Sn2TeSeO10 (C2)

This crystal was modelled from MnSeO5 (C2/c) by replacing Mn by Sn, then replacing 50% of the Se by Te in an ordered pattern.

VASP relaxed the cell in HSE06, with PBE PAW potentials (O, Se, Sn_d, Te_GW), a 520 eV cutoff, Gaussian smearing of 0.02 eV, 25% exact exchange screened at 0.2 1/Å, and energies, forces and stresses corrected to twice the k-points along each axis by r2SCAN's change. A copy was also relaxed with r2SCAN (VASP) and the machine-learned potential MACE-MPA-0.

Computing times, on virtual CPUs of a shared AMD EPYC server
Method | k-points | One run
HSE06 (VASP) | 2×2×2 | 4.7 min on 6 CPUs
r2SCAN (VASP) | 5×5×4 | 3.3 min on 4 CPUs
r2SCAN-L (VASP) | 5×5×4 | 4.7 min on 2 CPUs
r2SCAN+rVV10 (VASP) | 5×5×4 | 3.6 min on 8 CPUs
B3PW91 (VASP) | 3×3×2 | 3.7 min on 16 CPUs
MACE-MPA-0 | n/a | under 1 s on 1 CPU
One run is the wall time to compute the 14-atom cell from scratch, at fixed geometry with those k-points, plus any analysis of its bands, orbitals and charges, which differs between methods. Semilocal runs correct the energies, forces and stresses of HSE06 (VASP) and B3PW91 (VASP) for a coarse k-mesh, and a single run's time leaves them out.

Spin-orbit coupling is left out of the properties listed below, though the crystal holds Te. Optical values are for the mean permittivity over polarisations, from direct transitions, broadened by 0.1 eV or more, and lack excitons, local fields and phonons. They have a k-mesh of their own (8×8×6), which can leave them a few per cent off. For HSE06 they come from its own bands, often on a coarser mesh. The onset of absorption is not the band gap. In tests on known crystals, it was typically 23% too low in PBEsol and 8% too low in r2SCAN, but 9% too high with the hybrid HSE06. The HSE06 k-mesh is coarse, which can put its gap about 0.1 eV off.

Method | Band gap (eV) | Formation energy (eV/atom) | Volume per atom (Å³) | Onset of strong absorption (10 per μm), in eV
HSE06 | 3.19 | −1.004 | 15.27 | 4.66
r2SCAN | 1.93 | −1.117 | 15.08 | 3.32
MACE-MPA-0 | n/a | −1.142 | 15.92 | n/a

In HSE06 the gap is direct; the valence edge is mainly O p. In GPAW, PBEsol gives a band gap of 1.46 eV (while in VASP it gives 1.35 eV).

At 0 K, MACE-MPA-0 finds no imaginary vibration in a supercell of 56 atoms. Its HSE06 energy of mixing from SnSeO5 and SnTeO5 in the C2/c structure is +7 meV/atom.

The crystal is monoclinic, C2 (No. 5), with a = 7.041 Å, b = 9.132 Å, c = 7.258 Å, β = 113.6°. Its sites are O 2b (0, 0.929, 1/2), 2a (0, 0.072, 0), 4c (0.110, 0.207, 0.365), 4c (0.399, 0.282, 0.125), 4c (0.193, 0.435, 0.682), 4c (0.179, 0.577, 0.165); Sn 4c (0.498, 0.498, 0.247); Te 2b (0, 0.321, 1/2); Se 2a (0, 0.680, 0).